Relaxed structures: YScZn6

In YScZn6, every Zn atom was replaced by Cu, Ga or In. Each began in the structure of YScZn6, and the atoms and the lattice relaxed within its symmetry.

YScZn6 (P4/mmm), relaxed in optB88-vdW (VASP):
{"group": "P4/mmm", "cell": {"a": 4.572, "c": 6.552}, "sites": [["Sc", "1d", 0.5, 0.5, 0.5], ["Y", "1a", 0, 0, 0], ["Zn", "1b", 0, 0, 0.5], ["Zn", "1c", 0.5, 0.5, 0], ["Zn", "4i", 0, 0.5, 0.2649]]}

YScZn6 (P4/mmm), relaxed in revTPSS (VASP):
{"group": "P4/mmm", "cell": {"a": 4.461, "c": 6.407}, "sites": [["Sc", "1d", 0.5, 0.5, 0.5], ["Y", "1a", 0, 0, 0], ["Zn", "1b", 0, 0, 0.5], ["Zn", "1c", 0.5, 0.5, 0], ["Zn", "4i", 0, 0.5, 0.2641]]}

YScZn6 (P4/mmm), relaxed in MS0 (VASP):
{"group": "P4/mmm", "cell": {"a": 4.466, "c": 6.579}, "sites": [["Sc", "1d", 0.5, 0.5, 0.5], ["Y", "1a", 0, 0, 0], ["Zn", "1b", 0, 0, 0.5], ["Zn", "1c", 0.5, 0.5, 0], ["Zn", "4i", 0, 0.5, 0.2611]]}

YScZn6 (P4/mmm), relaxed in LDA (SIESTA):
{"group": "P4/mmm", "cell": {"a": 4.388, "c": 6.245}, "sites": [["Sc", "1d", 0.5, 0.5, 0.5], ["Y", "1a", 0, 0, 0], ["Zn", "1b", 0, 0, 0.5], ["Zn", "1c", 0.5, 0.5, 0], ["Zn", "4i", 0, 0.5, 0.2653]]}

YScCu6 (P4/mmm), unstable to distortion according to a learned potential, relaxed in PBEsol (our DFT code) (doubtful: two programs disagree under PBEsol):
{"group": "P4/mmm", "cell": {"a": 4.255, "c": 6.465}, "sites": [["Cu", "1b", 0, 0, 0.5], ["Cu", "1c", 0.5, 0.5, 0], ["Cu", "4i", 0, 0.5, 0.2702], ["Sc", "1d", 0.5, 0.5, 0.5], ["Y", "1a", 0, 0, 0]]}

YScCu6 (P4/mmm), unstable to distortion according to a learned potential, relaxed in optB88-vdW (VASP):
{"group": "P4/mmm", "cell": {"a": 4.414, "c": 6.309}, "sites": [["Cu", "1b", 0, 0, 0.5], ["Cu", "1c", 0.5, 0.5, 0], ["Cu", "4i", 0, 0.5, 0.2721], ["Sc", "1d", 0.5, 0.5, 0.5], ["Y", "1a", 0, 0, 0]]}

YScCu6 (P4/mmm), unstable to distortion according to a learned potential, relaxed in revTPSS (VASP):
{"group": "P4/mmm", "cell": {"a": 4.252, "c": 6.454}, "sites": [["Cu", "1b", 0, 0, 0.5], ["Cu", "1c", 0.5, 0.5, 0], ["Cu", "4i", 0, 0.5, 0.2691], ["Sc", "1d", 0.5, 0.5, 0.5], ["Y", "1a", 0, 0, 0]]}

YScCu6 (P4/mmm), unstable to distortion according to a learned potential, relaxed in HSE06 (our DFT code):
{"group": "P4/mmm", "cell": {"a": 4.31, "c": 6.707}, "sites": [["Cu", "1b", 0, 0, 0.5], ["Cu", "1c", 0.5, 0.5, 0], ["Cu", "4i", 0, 0.5, 0.2704], ["Sc", "1d", 0.5, 0.5, 0.5], ["Y", "1a", 0, 0, 0]]}

YScIn6 (P4/mmm), relaxed in r2SCAN (our DFT code):
{"group": "P4/mmm", "cell": {"a": 4.407, "c": 9.882}, "sites": [["In", "1b", 0, 0, 0.5], ["In", "1c", 0.5, 0.5, 0], ["In", "4i", 0, 0.5, 0.2564], ["Sc", "1d", 0.5, 0.5, 0.5], ["Y", "1a", 0, 0, 0]]}

YScIn6 (P4/mmm), relaxed in PBEsol (our DFT code):
{"group": "P4/mmm", "cell": {"a": 4.37, "c": 9.751}, "sites": [["In", "1b", 0, 0, 0.5], ["In", "1c", 0.5, 0.5, 0], ["In", "4i", 0, 0.5, 0.2559], ["Sc", "1d", 0.5, 0.5, 0.5], ["Y", "1a", 0, 0, 0]]}

YScIn6 (P4/mmm), relaxed in optB88-vdW (VASP):
{"group": "P4/mmm", "cell": {"a": 4.434, "c": 9.913}, "sites": [["In", "1b", 0, 0, 0.5], ["In", "1c", 0.5, 0.5, 0], ["In", "4i", 0, 0.5, 0.256], ["Sc", "1d", 0.5, 0.5, 0.5], ["Y", "1a", 0, 0, 0]]}

YScIn6 (P4/mmm), relaxed in revTPSS (VASP):
{"group": "P4/mmm", "cell": {"a": 4.371, "c": 9.719}, "sites": [["In", "1b", 0, 0, 0.5], ["In", "1c", 0.5, 0.5, 0], ["In", "4i", 0, 0.5, 0.2557], ["Sc", "1d", 0.5, 0.5, 0.5], ["Y", "1a", 0, 0, 0]]}

YScIn6 (P4/mmm), relaxed in MS0 (VASP):
{"group": "P4/mmm", "cell": {"a": 4.401, "c": 9.832}, "sites": [["In", "1b", 0, 0, 0.5], ["In", "1c", 0.5, 0.5, 0], ["In", "4i", 0, 0.5, 0.2563], ["Sc", "1d", 0.5, 0.5, 0.5], ["Y", "1a", 0, 0, 0]]}

YScIn6 (P4/mmm), relaxed in HSE06 (our DFT code):
{"group": "P4/mmm", "cell": {"a": 4.44, "c": 9.793}, "sites": [["In", "1b", 0, 0, 0.5], ["In", "1c", 0.5, 0.5, 0], ["In", "4i", 0, 0.5, 0.2563], ["Sc", "1d", 0.5, 0.5, 0.5], ["Y", "1a", 0, 0, 0]]}

YScIn6 (P4/mmm), relaxed in LDA (SIESTA):
{"group": "P4/mmm", "cell": {"a": 4.325, "c": 9.639}, "sites": [["In", "1b", 0, 0, 0.5], ["In", "1c", 0.5, 0.5, 0], ["In", "4i", 0, 0.5, 0.2561], ["Sc", "1d", 0.5, 0.5, 0.5], ["Y", "1a", 0, 0, 0]]}

YScCu6 (P4/mmm), held on the lattice of YScZn6, relaxed in r2SCAN (our DFT code):
{"group": "P4/mmm", "cell": {"a": 4.529, "c": 6.503}, "sites": [["Cu", "1b", 0, 0, 0.5], ["Cu", "1c", 0.5, 0.5, 0], ["Cu", "4i", 0, 0.5, 0.2792], ["Sc", "1d", 0.5, 0.5, 0.5], ["Y", "1a", 0, 0, 0]]}

YScCu6 (P4/mmm), held on the lattice of YScZn6, relaxed in PBEsol (our DFT code):
{"group": "P4/mmm", "cell": {"a": 4.495, "c": 6.448}, "sites": [["Cu", "1b", 0, 0, 0.5], ["Cu", "1c", 0.5, 0.5, 0], ["Cu", "4i", 0, 0.5, 0.2773], ["Sc", "1d", 0.5, 0.5, 0.5], ["Y", "1a", 0, 0, 0]]}

YScCu6 (P4/mmm), held on the lattice of YScZn6, relaxed in optB88-vdW (VASP):
{"group": "P4/mmm", "cell": {"a": 4.572, "c": 6.552}, "sites": [["Cu", "1b", 0, 0, 0.5], ["Cu", "1c", 0.5, 0.5, 0], ["Cu", "4i", 0, 0.5, 0.2767], ["Sc", "1d", 0.5, 0.5, 0.5], ["Y", "1a", 0, 0, 0]]}

YScCu6 (P4/mmm), held on the lattice of YScZn6, relaxed in revTPSS (VASP):
{"group": "P4/mmm", "cell": {"a": 4.461, "c": 6.405}, "sites": [["Cu", "1b", 0, 0, 0.5], ["Cu", "1c", 0.5, 0.5, 0], ["Cu", "4i", 0, 0.5, 0.2746], ["Sc", "1d", 0.5, 0.5, 0.5], ["Y", "1a", 0, 0, 0]]}

YScCu6 (P4/mmm), held on the lattice of YScZn6, relaxed in HSE06 (our DFT code):
{"group": "P4/mmm", "cell": {"a": 4.587, "c": 6.551}, "sites": [["Cu", "1b", 0, 0, 0.5], ["Cu", "1c", 0.5, 0.5, 0], ["Cu", "4i", 0, 0.5, 0.278], ["Sc", "1d", 0.5, 0.5, 0.5], ["Y", "1a", 0, 0, 0]]}
